Crystal record: Hf3RuN2 (Cc)

Hf3RuN2 was built from Hf3ZrN2 (Amm2; itself made from Hf2N by substitution) by rearranging the Zr and Hf atoms into a pattern of space group Cc, then replacing Zr by Ru.

How was it computed?
VASP relaxed the cell in PBE, with PBE PAW potentials (N, Ru_pv, Hf_pv), a 520 eV cutoff, Gaussian smearing of 0.1 eV. That geometry also served for r2SCAN+D3(BJ)-ATM (our DFT code). A copy was also relaxed with the machine-learned potential PET-OMat-S.

Computing times, on virtual CPUs of a shared Intel Xeon (Granite Rapids) server
Method | k-points | One run
PBE (VASP) | 6×6×6 | not given
r2SCAN+D3(BJ)-ATM (our DFT code) | 6×6×6 | 7.9 min on 1 CPU
PET-OMat-S | n/a | 1.1 s on 1 CPU
One run is the wall time to compute the 12-atom cell from scratch, at fixed geometry with those k-points, plus any analysis of its bands, orbitals and charges, which differs between methods.

The density of states is a broadened average over interpolated bands, and can be 20% or more from the value at the Fermi level itself.

Where are the atoms?
The crystal is monoclinic (Cc). Its primitive cell in POSCAR format:
Hf3RuN2
1.0
-1.6547 5.4509 -2.6588
-2.6236 0 5.2172
1.6547 5.4509 2.6588
N Ru Hf
4 2 6
Direct
0.0058 0.0118 0.0054
0.4962 0.0002 0.4933
0.7601 0.5002 0.7572
0.248 0.5118 0.2476
0.0462 0.7465 0.7943
0.4591 0.2465 0.2072
0.5553 0.7436 0.2922
0.9612 0.2436 0.6981
0.5453 0.7401 0.7964
0.0589 0.7782 0.3058
0.457 0.2401 0.7081
0.9476 0.2782 0.1945

What does the calculation predict?
Method | Formation energy (eV/atom) | Volume per atom (Å³) | Bulk modulus (GPa) | Density of states within 0.4 eV of E_F (states/eV per atom)
PBE | −0.944 | 14.18 | n/a | 0.53
PET-OMat-S | −0.997 | 14.20 | 189 | n/a
r2SCAN+D3(BJ)-ATM | n/a | n/a | n/a | 0.48

It has no band gap in PBE, and the states at the Fermi level are mainly Hf d and Ru d.

What is known of its stability?
At 0 K, PET-OMat-S finds no imaginary vibration at the zone centre.